Relaxed structures: Ti2PtAl3

One point defect at a time was put into Ti2PtAl3: Ti-on-Al antisite; Al-on-Pt antisite. The perfect cell has 36 atoms. Its lattice was held, and the atoms relaxed.

A neutral Ti-on-Al antisite in Ti2PtAl3 (P63/mmc), 36-atom cell, spin-polarized, relaxed in PBEsol:
{"group": "C2", "cell": {"a": 15.426, "b": 8.906, "c": 9.564, "beta": 122.52}, "sites": [["Al", "2a", 0, 0.913, 0], ["Al", "4c", 0.0806, 0.6683, 0.9978], ["Al", "4c", 0.0813, 0.9984, 0.4997], ["Al", "4c", 0.0848, 0.168, 0.9978], ["Al", "4c", 0.0856, 0.4962, 0.4987], ["Al", "4c", 0.1662, 0.2543, 0.4984], ["Al", "4c", 0.1685, 0.4117, 0.0066], ["Al", "4c", 0.2476, 0.4985, 0.4987], ["Al", "4c", 0.2482, 0.1679, 0.0002], ["Pt", "4c", 0.0847, 0.0849, 0.2489], ["Pt", "4c", 0.085, 0.5768, 0.7516], ["Pt", "4c", 0.2493, 0.5881, 0.2497], ["Ti", "2b", 0, 0.7516, 0.5], ["Ti", "4c", 0.0584, 0.4177, 0.1787], ["Ti", "4c", 0.0601, 0.2524, 0.6799], ["Ti", "4c", 0.1046, 0.9141, 0.8145], ["Ti", "4c", 0.1069, 0.7527, 0.3242], ["Ti", "4c", 0.2245, 0.751, 0.6767], ["Ti", "4c", 0.2275, 0.9167, 0.1801]]}

A neutral Ti-on-Al antisite in Ti2PtAl3 (P63/mmc), 36-atom cell, spin-polarized, relaxed in r2SCAN (doubtful):
{"group": "C2", "cell": {"a": 15.541, "b": 8.973, "c": 9.618, "beta": 122.59}, "sites": [["Al", "2b", 0, 0.7473, 0.5], ["Al", "4c", 0.0811, 0.831, 0.9999], ["Al", "4c", 0.0815, 0.5023, 0.4998], ["Al", "4c", 0.0849, 0.002, 0.4995], ["Al", "4c", 0.0855, 0.3278, 0.9999], ["Al", "4c", 0.166, 0.0862, 0.9992], ["Al", "4c", 0.1683, 0.2456, 0.5046], ["Al", "4c", 0.2483, 0.001, 0.4998], ["Al", "4c", 0.2484, 0.3306, 0], ["Pt", "4c", 0.084, 0.9181, 0.7493], ["Pt", "4c", 0.0843, 0.4131, 0.2524], ["Pt", "4c", 0.2493, 0.4195, 0.7501], ["Ti", "2a", 0, 0.5829, 0], ["Ti", "4c", 0.0597, 0.2507, 0.683], ["Ti", "4c", 0.0619, 0.0859, 0.1851], ["Ti", "4c", 0.1039, 0.7499, 0.3133], ["Ti", "4c", 0.1055, 0.5853, 0.8195], ["Ti", "4c", 0.2258, 0.5854, 0.1807], ["Ti", "4c", 0.2286, 0.7506, 0.6836]]}

A neutral Al-on-Pt antisite in Ti2PtAl3 (P63/mmc), 36-atom cell, spin-polarized, relaxed in PBEsol:
{"group": "R-3", "cell": {"a": 8.906, "c": 24.191}, "sites": [["Al", "3a", 0, 0, 0], ["Al", "18f", 0.0002, 0.8269, 0.9137], ["Al", "18f", 0.0015, 0.8305, 0.2506], ["Al", "18f", 0.0015, 0.1708, 0.4164], ["Pt", "3b", 0, 0, 0.5], ["Pt", "6c", 0, 0, 0.1675], ["Pt", "6c", 0, 0, 0.3334], ["Ti", "18f", 0.0002, 0.67, 0.0235], ["Ti", "18f", 0.0004, 0.665, 0.8097]]}

A neutral Al-on-Pt antisite in Ti2PtAl3 (P63/mmc), 36-atom cell, spin-polarized, relaxed in r2SCAN (doubtful):
{"group": "R-3", "cell": {"a": 8.973, "c": 24.31}, "sites": [["Al", "3a", 0, 0, 0], ["Al", "18f", 0.0001, 0.8271, 0.9139], ["Al", "18f", 0.0019, 0.1707, 0.4164], ["Al", "18f", 0.002, 0.831, 0.2506], ["Pt", "3b", 0, 0, 0.5], ["Pt", "6c", 0, 0, 0.1676], ["Pt", "6c", 0, 0, 0.3334], ["Ti", "18f", 0.0002, 0.6714, 0.0221], ["Ti", "18f", 0.0007, 0.665, 0.811]]}
